Relaxed structures: Li2HgSiSe4

In Li2HgSiSe4, a fraction x of the Li atoms was replaced by Ag. Every composition used one cell of 16 atoms with 4 of these sites, and the atoms and the lattice relaxed.

Li2HgSiSe4 (Pmn21), relaxed in PBEsol (VASP):
{"group": "Pmn2_1", "cell": {"a": 8.015, "b": 7.081, "c": 6.698}, "sites": [["Hg", "2a", 0, 0.3547, 0.0053], ["Li", "4b", 0.2461, 0.1769, 0.5011], ["Se", "2a", 0, 0.3686, 0.6072], ["Se", "2a", 0, 0.6957, 0.1663], ["Se", "4b", 0.2268, 0.8366, 0.6254], ["Si", "2a", 0, 0.6755, 0.5069]]}

Ag2HgSiSe4 (Pmn21), relaxed in PBEsol (VASP):
{"group": "Pmn2_1", "cell": {"a": 8.094, "b": 7.211, "c": 6.877}, "sites": [["Ag", "4b", 0.243, 0.1798, 0.4899], ["Hg", "2a", 0, 0.3617, 0.0135], ["Se", "2a", 0, 0.3764, 0.623], ["Se", "2a", 0, 0.6921, 0.1765], ["Se", "4b", 0.2291, 0.8359, 0.6175], ["Si", "2a", 0, 0.6748, 0.5108]]}
